Relaxed structures: RhNiAl2

Films of RhNiAl2 with (110) faces were cut to different thicknesses. Each has the bulk's composition, and bare surfaces. The in-plane lattice was held at the bulk's, and all atoms relaxed.

The (110) surface of RhNiAl2 (P4/mmm), 4.1 Å film, relaxed in PBEsol (VASP):
8
Lattice="5.8115 0 0 0 4.1441 0 0 0 15.0721" pbc="T T F"
Al 1.457 0 6.44
Al 4.354 0 6.44
Rh 0 2.072 6.532
Ni 2.906 2.072 6.657
Ni 2.906 0 8.415
Rh 0 0 8.54
Al 1.457 2.072 8.632
Al 4.354 2.072 8.632

The (110) surface of RhNiAl2 (P4/mmm), 6.2 Å film, relaxed in PBEsol (VASP):
12
Lattice="5.8115 0 0 0 4.1441 0 0 0 17.1442" pbc="T T F"
Al 1.498 0 6.428
Al 4.314 0 6.428
Rh 0 2.072 6.553
Ni 2.906 2.072 6.652
Rh 0 0 8.572
Ni 2.906 0 8.572
Al 1.473 2.072 8.572
Al 4.339 2.072 8.572
Ni 2.906 2.072 10.492
Rh 0 2.072 10.591
Al 1.498 0 10.716
Al 4.314 0 10.716

The (110) surface of RhNiAl2 (P4/mmm), 8.3 Å film, relaxed in PBEsol (VASP):
16
Lattice="5.8115 0 0 0 4.1441 0 0 0 19.2163" pbc="T T F"
Al 1.489 0 6.418
Al 4.323 0 6.418
Rh 0 2.072 6.562
Ni 2.906 2.072 6.628
Rh 0 0 8.604
Ni 2.906 0 8.612
Al 1.49 2.072 8.556
Al 4.322 2.072 8.556
Rh 0 2.072 10.613
Ni 2.906 2.072 10.604
Al 1.49 0 10.66
Al 4.322 0 10.66
Ni 2.906 0 12.589
Rh 0 0 12.655
Al 1.489 2.072 12.799
Al 4.323 2.072 12.799

The (110) surface of RhNiAl2 (P4/mmm), 10.4 Å film, relaxed in PBEsol (VASP):
20
Lattice="5.8115 0 0 0 4.1441 0 0 0 21.2884" pbc="T T F"
Al 1.49 0 6.409
Al 4.322 0 6.409
Rh 0 2.072 6.574
Ni 2.906 2.072 6.616
Rh 0 0 8.615
Ni 2.906 0 8.584
Al 1.496 2.072 8.56
Al 4.315 2.072 8.56
Al 1.515 0 10.644
Al 4.296 0 10.644
Rh 0 2.072 10.644
Ni 2.906 2.072 10.644
Rh 0 0 12.674
Ni 2.906 0 12.704
Al 1.496 2.072 12.729
Al 4.315 2.072 12.729
Rh 0 2.072 14.714
Ni 2.906 2.072 14.672
Al 1.49 0 14.88
Al 4.322 0 14.88
